Relaxed structures: CdI2

A second layer was laid on a sheet of CdI2, in different stackings. The atoms and the in-plane lattice relaxed, and the threefold axis kept the layers from sliding.

A sheet of CdI2, two layers, parallel, I over I, relaxed in PBE+D3(BJ) (VASP):
6
Lattice="4.2351 0 0 -2.1175 3.6677 0 0 0 23.5774" pbc="T T F"
I 0 0 6.239
Cd 0 2.445 7.983
I 2.118 1.223 9.726
I 2.118 1.223 13.851
Cd 0 0 15.594
I 0 2.445 17.338
